Relaxed structures: TaNb2W2Mo

The outermost plane of Mo on both faces of a (100) film of TaNb2W2Mo was replaced by Al, Ti or Co. The film has 36 atoms in its cell. They relaxed, at the in-plane lattice that an earlier step gave it.

A (100) film of TaNb2W2Mo, about 10 Å thick (on the ordered crystal's own axes), relaxed in PBEsol:
36
Lattice="13.5174 0 0 0 4.5539 0 0 0 20.9909" pbc="T T F"
Nb 2.468 2.277 6.504
Nb 11.049 2.277 6.504
Ta 6.759 2.277 6.57
Mo 0 0 6.717
W 4.378 0 6.721
W 9.139 0 6.721
Mo 0 2.277 8.021
Nb 2.198 0 8.089
Ta 6.759 0 8.055
Nb 11.32 0 8.089
W 4.516 2.277 8.101
W 9.001 2.277 8.101
Mo 0 0 9.724
W 4.501 0 9.696
W 9.016 0 9.696
Nb 2.236 2.277 9.666
Ta 6.759 2.277 9.653
Nb 11.281 2.277 9.666
Nb 2.236 0 11.325
Ta 6.759 0 11.338
Nb 11.281 0 11.325
Mo 0 2.277 11.267
W 4.501 2.277 11.294
W 9.016 2.277 11.294
W 4.516 0 12.89
W 9.001 0 12.89
Nb 2.198 2.277 12.902
Ta 6.759 2.277 12.935
Nb 11.32 2.277 12.902
Mo 0 0 12.97
Mo 0 2.277 14.273
W 4.378 2.277 14.27
W 9.139 2.277 14.27
Ta 6.759 0 14.421
Nb 2.468 0 14.486
Nb 11.049 0 14.486

A (100) film of TaNb2W2Mo, about 10 Å thick (on the ordered crystal's own axes), relaxed in r2SCAN:
36
Lattice="13.5174 0 0 0 4.5539 0 0 0 20.9909" pbc="T T F"
Nb 2.518 2.277 6.429
Nb 10.999 2.277 6.429
Ta 6.759 2.277 6.534
Mo 0 0 6.66
W 4.35 0 6.655
W 9.167 0 6.655
Ta 6.759 0 8.036
Mo 0 2.277 7.984
Nb 2.199 0 8.06
Nb 11.319 0 8.06
W 4.52 2.277 8.078
W 8.998 2.277 8.078
Ta 6.759 2.277 9.644
Mo 0 0 9.719
W 4.504 0 9.687
W 9.013 0 9.687
Nb 2.241 2.277 9.66
Nb 11.277 2.277 9.66
Nb 2.241 0 11.33
Ta 6.759 0 11.347
Nb 11.277 0 11.33
Mo 0 2.277 11.272
W 4.504 2.277 11.304
W 9.013 2.277 11.304
W 4.52 0 12.913
W 8.998 0 12.913
Nb 2.199 2.277 12.931
Nb 11.319 2.277 12.931
Mo 0 0 13.007
Ta 6.759 2.277 12.955
Mo 0 2.277 14.331
W 4.35 2.277 14.336
W 9.167 2.277 14.336
Ta 6.759 0 14.457
Nb 2.518 0 14.562
Nb 10.999 0 14.562

A (100) film of TaNb2W2Mo, about 10 Å thick (on the ordered crystal's own axes), with Al for the outermost Mo, relaxed in PBEsol:
36
Lattice="13.5174 0 0 0 4.5539 0 0 0 20.9814" pbc="T T F"
Al 0 0 6.488
Nb 2.067 2.277 6.547
Nb 11.451 2.277 6.547
Ta 6.759 2.277 6.572
W 4.535 0 6.759
W 8.982 0 6.759
Nb 2.233 0 8.062
Ta 6.759 0 8.101
Nb 11.284 0 8.062
Mo 0 2.277 8.104
W 4.462 2.277 8.059
W 9.055 2.277 8.059
Ta 6.759 2.277 9.647
Mo 0 0 9.68
W 4.51 0 9.712
W 9.007 0 9.712
Nb 2.229 2.277 9.672
Nb 11.289 2.277 9.672
Nb 2.229 0 11.309
Ta 6.759 0 11.335
Nb 11.289 0 11.309
Mo 0 2.277 11.301
W 4.51 2.277 11.269
W 9.007 2.277 11.269
Mo 0 0 12.877
W 4.462 0 12.922
W 9.055 0 12.922
Nb 2.233 2.277 12.919
Ta 6.759 2.277 12.881
Nb 11.284 2.277 12.919
W 4.535 2.277 14.222
W 8.982 2.277 14.222
Nb 2.067 0 14.435
Ta 6.759 0 14.409
Nb 11.451 0 14.435
Al 0 2.277 14.494

A (100) film of TaNb2W2Mo, about 10 Å thick (on the ordered crystal's own axes), with Al for the outermost Mo, relaxed in r2SCAN:
36
Lattice="13.5174 0 0 0 4.5539 0 0 0 20.9814" pbc="T T F"
Al 0 0 6.439
Nb 2.044 2.277 6.486
Ta 6.759 2.277 6.52
Nb 11.473 2.277 6.486
W 4.567 0 6.714
W 8.951 0 6.714
Nb 2.235 0 8.029
Nb 11.282 0 8.029
W 4.465 2.277 8.03
W 9.052 2.277 8.03
Ta 6.759 0 8.086
Mo 0 2.277 8.073
Ta 6.759 2.277 9.643
Mo 0 0 9.677
W 4.512 0 9.705
W 9.005 0 9.705
Nb 2.233 2.277 9.662
Nb 11.285 2.277 9.662
Nb 2.233 0 11.319
Ta 6.759 0 11.338
Nb 11.285 0 11.319
Mo 0 2.277 11.305
W 4.512 2.277 11.276
W 9.005 2.277 11.276
Mo 0 0 12.908
Ta 6.759 2.277 12.896
W 4.465 0 12.952
W 9.052 0 12.952
Nb 2.235 2.277 12.952
Nb 11.282 2.277 12.952
W 4.567 2.277 14.267
W 8.951 2.277 14.267
Nb 2.044 0 14.495
Ta 6.759 0 14.461
Nb 11.473 0 14.495
Al 0 2.277 14.543

A (100) film of TaNb2W2Mo, about 10 Å thick (on the ordered crystal's own axes), with Ti for the outermost Mo, relaxed in PBEsol:
36
Lattice="13.5174 0 0 0 4.5539 0 0 0 20.9814" pbc="T T F"
Ti 0 0 6.531
Ta 6.759 2.277 6.545
Nb 2.133 2.277 6.569
Nb 11.385 2.277 6.569
W 4.57 0 6.735
W 8.947 0 6.735
Nb 2.254 0 8.063
Ta 6.759 0 8.104
Nb 11.263 0 8.063
Mo 0 2.277 8.086
W 4.491 2.277 8.069
W 9.027 2.277 8.069
Mo 0 0 9.624
W 4.493 0 9.701
W 9.024 0 9.701
Nb 2.218 2.277 9.655
Ta 6.759 2.277 9.662
Nb 11.3 2.277 9.655
Nb 2.218 0 11.327
Ta 6.759 0 11.32
Nb 11.3 0 11.327
W 4.493 2.277 11.28
W 9.024 2.277 11.28
Mo 0 2.277 11.358
Mo 0 0 12.896
W 4.491 0 12.912
W 9.027 0 12.912
Nb 2.254 2.277 12.918
Ta 6.759 2.277 12.878
Nb 11.263 2.277 12.918
W 4.57 2.277 14.246
W 8.947 2.277 14.246
Nb 2.133 0 14.412
Ta 6.759 0 14.436
Nb 11.385 0 14.412
Ti 0 2.277 14.45

A (100) film of TaNb2W2Mo, about 10 Å thick (on the ordered crystal's own axes), with Ti for the outermost Mo, relaxed in r2SCAN:
36
Lattice="13.5174 0 0 0 4.5539 0 0 0 20.9814" pbc="T T F"
Ta 6.759 2.277 6.381
Nb 2.259 2.277 6.535
Nb 11.258 2.277 6.535
Ti 0 0 6.574
W 4.813 0 6.582
W 8.705 0 6.582
Nb 2.29 0 8.027
Nb 11.228 0 8.027
Mo 0 2.277 8.03
W 4.527 2.277 8.025
W 8.99 2.277 8.025
Ta 6.759 0 8.156
Mo 0 0 9.619
Nb 2.221 2.277 9.635
Nb 11.296 2.277 9.635
W 4.483 0 9.687
W 9.035 0 9.687
Ta 6.759 2.277 9.682
Nb 2.221 0 11.346
Ta 6.759 0 11.3
Nb 11.296 0 11.346
W 4.483 2.277 11.294
W 9.035 2.277 11.294
Mo 0 2.277 11.362
Ta 6.759 2.277 12.825
Mo 0 0 12.952
W 4.527 0 12.956
W 8.99 0 12.956
Nb 2.29 2.277 12.955
Nb 11.228 2.277 12.955
Nb 2.259 0 14.446
Nb 11.258 0 14.446
Ti 0 2.277 14.407
W 4.813 2.277 14.4
W 8.705 2.277 14.4
Ta 6.759 0 14.6

A (100) film of TaNb2W2Mo, about 10 Å thick (on the ordered crystal's own axes), with Co for the outermost Mo, spin-polarized, relaxed in PBEsol:
36
Lattice="13.5174 0 0 0 4.5539 0 0 0 20.9814" pbc="T T F"
Nb 2.067 2.277 6.565
Ta 6.759 2.277 6.583
Nb 11.45 2.277 6.565
W 4.481 0 6.754
W 9.037 0 6.754
Co 0 0 6.892
Nb 2.205 0 8.064
Ta 6.759 0 8.086
Nb 11.313 0 8.064
Mo 0 2.277 8.096
W 4.461 2.277 8.057
W 9.056 2.277 8.057
Ta 6.759 2.277 9.646
Mo 0 0 9.725
W 4.508 0 9.705
W 9.009 0 9.705
Nb 2.234 2.277 9.66
Nb 11.283 2.277 9.66
Nb 2.234 0 11.321
Ta 6.759 0 11.335
Nb 11.283 0 11.321
Mo 0 2.277 11.257
W 4.508 2.277 11.276
W 9.009 2.277 11.276
Mo 0 0 12.886
W 4.461 0 12.925
W 9.056 0 12.925
Nb 2.205 2.277 12.918
Ta 6.759 2.277 12.896
Nb 11.313 2.277 12.918
Co 0 2.277 14.089
W 4.481 2.277 14.228
W 9.037 2.277 14.228
Nb 2.067 0 14.417
Ta 6.759 0 14.398
Nb 11.45 0 14.417

A (100) film of TaNb2W2Mo, about 10 Å thick (on the ordered crystal's own axes), with Co for the outermost Mo, spin-polarized, relaxed in r2SCAN (doubtful):
36
Lattice="13.5174 0 0 0 4.5539 0 0 0 20.9814" pbc="T T F"
Nb 2.115 2.277 6.497
Ta 6.759 2.277 6.538
Nb 11.403 2.277 6.497
W 4.489 0 6.721
W 9.028 0 6.721
Co 0 0 6.752
Nb 2.206 0 8.028
Nb 11.311 0 8.028
Mo 0 2.277 8.041
W 4.466 2.277 8.036
W 9.051 2.277 8.036
Ta 6.759 0 8.063
Ta 6.759 2.277 9.64
Mo 0 0 9.711
W 4.51 0 9.704
W 9.007 0 9.704
Nb 2.229 2.277 9.654
Nb 11.288 2.277 9.654
Nb 2.229 0 11.328
Ta 6.759 0 11.341
Nb 11.288 0 11.328
Mo 0 2.277 11.271
W 4.51 2.277 11.277
W 9.007 2.277 11.277
Mo 0 0 12.94
W 4.466 0 12.945
W 9.051 0 12.945
Ta 6.759 2.277 12.918
Nb 2.206 2.277 12.953
Nb 11.311 2.277 12.953
Co 0 2.277 14.23
W 4.489 2.277 14.261
W 9.028 2.277 14.261
Ta 6.759 0 14.444
Nb 2.115 0 14.485
Nb 11.403 0 14.485
